Relaxed structures: Lu3In2N5

One point defect at a time was put into Lu3In2N5: N vacancy (site 1 of 3); N vacancy (site 3 of 3). The perfect cell has 30 atoms. Its lattice was held, and the atoms relaxed.

A neutral N vacancy (site 1 of 3) in Lu3In2N5 (C2/m), 30-atom cell, relaxed in LDA (VASP):
29
Lattice="5.374 -4.9665 -0.0042 5.374 4.9665 -0.0042 -3.9138 0 7.0342" pbc="T T T"
N 3.918 -3.309 0.679
N 3.918 3.309 0.679
In 2.421 -1.632 1.404
In 7.776 0 1.403
In 2.421 1.632 1.404
N 6.287 -1.639 2.11
N 0.895 0 2.128
N 6.287 1.639 2.11
Lu 4.874 -3.307 2.816
Lu 4.874 3.307 2.816
Lu 4.895 0 2.931
N 3.429 -1.648 3.516
N -1.938 0 3.538
N 3.429 1.648 3.516
Lu 1.991 -3.314 4.206
Lu 1.947 0 4.21
Lu 1.991 3.314 4.206
N 0.552 -1.675 4.867
N 5.91 0 4.889
N 0.552 1.675 4.867
In 4.414 -1.667 5.625
In 4.414 1.667 5.625
In -0.91 0 5.681
N 2.846 -3.292 6.329
N 2.873 0 6.339
N 2.846 3.292 6.329
Lu 1.494 -1.711 6.998
Lu 6.814 0 7.021
Lu 1.494 1.711 6.998

A neutral N vacancy (site 3 of 3) in Lu3In2N5 (C2/m), 30-atom cell, relaxed in LDA (VASP):
{"group": "C2/m", "cell": {"a": 10.748, "b": 9.933, "c": 8.05, "beta": 119.14}, "sites": [["In", "4i", 0.1909, 0, 0.7836], ["In", "8j", 0.2028, 0.3338, 0.8033], ["Lu", "2a", 0, 0, 0], ["Lu", "4g", 0, 0.3349, 0], ["Lu", "4i", 0.0985, 0.5, 0.4], ["Lu", "8j", 0.1007, 0.1708, 0.398], ["N", "4h", 0, 0.3317, 0.5], ["N", "4i", 0.1033, 0.5, 0.905], ["N", "4i", 0.1948, 0, 0.3065], ["N", "8j", 0.0979, 0.1689, 0.9039], ["N", "8j", 0.1919, 0.3305, 0.305]]}
